Computed properties of CoCuSb6 (Pmn21)

The starting structure is that of NiBi3 (Pnma), with Bi replaced by Sb and Ni replaced by equal parts of Co and Cu in one ordered arrangement.

Method
PBE+D3(BJ): plane-wave DFT (VASP), gave the structure

Computing times, on virtual CPUs of a shared server
Method | k-points | One run
PBE+D3(BJ) (VASP) | 9×4×3 | 2.9 min on 6 CPUs
r2SCAN+rVV10 (VASP) | 9×4×3 | 10 min on 12 CPUs
One run is the wall time to compute the 16-atom cell from scratch, at fixed geometry with those k-points, plus any analysis of its bands, orbitals and charges, which differs between methods.

The density of states is a broadened average over interpolated bands, and can be 20% or more from the value at the Fermi level itself. The properties listed below are for a state with no moment on Co. The k-mesh alone can make changes of about 3% in the density of states, so its trend here is hardly resolved.

Structure
The crystal is orthorhombic (Pmn21). Its primitive cell in POSCAR format:
CoCuSb6
1.0
0 0 4.0177
8.2347 0 0
0 10.8855 0
Co Cu Sb
2 2 12
Direct
0.5 0.6406 0.516
0 0.3594 0.016
0 0.8527 0.4814
0.5 0.1473 0.9814
0 0.5408 0.384
0.5 0.9161 0.6388
0 0.0839 0.1388
0.5 0.4592 0.884
0 0.6668 0.0795
0.5 0.8441 0.9126
0 0.1559 0.4126
0.5 0.3332 0.5795
0.5 0.3728 0.1747
0 0.1773 0.813
0.5 0.8227 0.313
0 0.6272 0.6747

Properties
Property | PBE+D3(BJ)
Formation energy (eV/atom) | 0.032
Volume per atom (Å³) | 22.51
Density of states within 0.4 eV of E_F (states/eV per atom) | 0.50

It has no band gap in PBE+D3(BJ), and the states at the Fermi level are mainly Sb p and Co d.

Stability
In PBE+D3(BJ) it is unstable against its elements.